Computed properties of Li3SbSe2S2 (Fmm2)

Li3SbSe2S2 was derived from Li3SbS4 (I-42m) by replacing 50% of the S by Se in an ordered pattern.

HSE06: hybrid DFT (our DFT code), gave the structure
r2SCAN: meta-GGA DFT (our DFT code), relaxed for itself
PET-OMat-S+D3(BJ): machine-learned potential, relaxed for itself

Computing times, on virtual CPUs of a shared AMD EPYC server
Method | k-points | One run
HSE06 (our DFT code) | 3×3×3 | 68 s on 1 CPU
r2SCAN (our DFT code) | 6×6×6 | 82 s on 1 CPU
r2SCAN+D3(BJ) (GPAW) | 6×6×6 | not given
TPSSh (VASP) | 3×3×3 | not given
PET-OMat-S+D3(BJ) | n/a | under 1 s on 1 CPU
One run is the wall time to compute the 8-atom cell from scratch, at fixed geometry with those k-points, plus any analysis of its bands, orbitals and charges, which differs between methods. Semilocal runs correct the energies, forces and stresses of HSE06 (our DFT code) and TPSSh (VASP) for a coarse k-mesh, and a single run's time leaves them out.

Spin-orbit coupling is left out of the properties listed below, though the crystal holds Sb. The formation energy's elemental references include the S8 molecule. The HSE06 k-mesh is coarse, which can put its gap about 0.05 eV off.

The crystal is orthorhombic (Fmm2). Its primitive cell in POSCAR format:
Li3SbSe2S2
1.0
-2.9098 2.9098 5.5795
2.9098 -2.9098 5.5795
2.892 2.892 -5.5795
Li Se S Sb
3 2 2 1
Direct
0.0148 0.0148 0
0.2403 0.7403 0.5
0.7403 0.2403 0.5
0.1278 0.6216 0
0.6216 0.1278 0
0.3951 0.3951 0.5364
0.8587 0.8587 0.4636
0.5015 0.5015 0

Property | Method and value
Band gap (eV) | HSE06 gives 2.68, r2SCAN gives 2.02
Formation energy (eV/atom) | HSE06 gives −0.910, r2SCAN gives −0.951, PET-OMat-S+D3(BJ) gives −0.856
Volume per atom (Å³) | HSE06 gives 23.48, r2SCAN gives 23.48, PET-OMat-S+D3(BJ) gives 22.33
Bulk modulus (GPa) | PET-OMat-S+D3(BJ) gives 32
Shear modulus (GPa) | PET-OMat-S+D3(BJ) gives 14
Debye temperature from elasticity (K) | PET-OMat-S+D3(BJ) gives 237

Local-orbital PBEsol in the program CP2K disagrees on the band gap, giving 1.33 eV.

At 0 K, HSE06 finds no imaginary vibration at the zone centre. Its HSE06 energy of mixing from Li3SbS4 and Li3SbSe4 in the I-42m structure is +3 meV/atom.